Computed properties of CrFeBAs (Pmn21)

This crystal was built from CrFeBP (Pmn21; itself made from FeB by substitution) by replacing P by As.

We optimised the atoms and lattice with plane-wave PBE in VASP, keeping the symmetry. We then ran r2SCAN (VASP) on the result. For comparison we relaxed it with the machine-learned potential PET-OMat-S.

Computing times, on virtual CPUs of a shared server
Method | k-points | One run
PBE (VASP) | 10×6×8 | 3.9 min on 6 CPUs
r2SCAN (VASP) | 10×6×8 | 6.2 min on 12 CPUs
PET-OMat-S | n/a | under 1 s on 1 CPU
One run is the wall time to compute the 8-atom cell from scratch, at fixed geometry with those k-points, plus any analysis of its bands, orbitals and charges, which differs between methods.

The cell's proportions changed by 32% as it relaxed. The density of states is a broadened average over interpolated bands, and can be 20% or more from the value at the Fermi level itself. The spins were started parallel, and another order may lie lower.

{"space_group": "Pmn21 (No. 31)", "abc_angstrom": [3.021, 6.206, 4.877], "angles": [90, 90, 90], "sites": [["B", "2a", 0, 0.6638, 0.7664], ["As", "2a", 0, 0.1996, 0.6721], ["Cr", "2a", 0, 0.1219, 0.1653], ["Fe", "2a", 0, 0.5209, 0.3962]]}

Property | Method and value
Formation energy (eV/atom) | PBE gives 0.069, PET-OMat-S gives 0.078
Spin moment per atom (μB) | PBE gives 0.55, r2SCAN gives 0.88
Volume per atom (Å³) | PBE gives 11.43, PET-OMat-S gives 11.28
Bulk modulus (GPa) | PET-OMat-S gives 155
Density of states at E_F (states/eV per atom) | PBE gives 0.82, r2SCAN gives 0.53

It has no band gap in PBE, and the states at the Fermi level are mainly Cr d and Fe d. In Quantum ESPRESSO, PBE gives a spin moment per atom of 0.62 μB.

At 0 K, PET-OMat-S finds no imaginary vibration in a supercell of 32 atoms. In PBE it is unstable against its elements.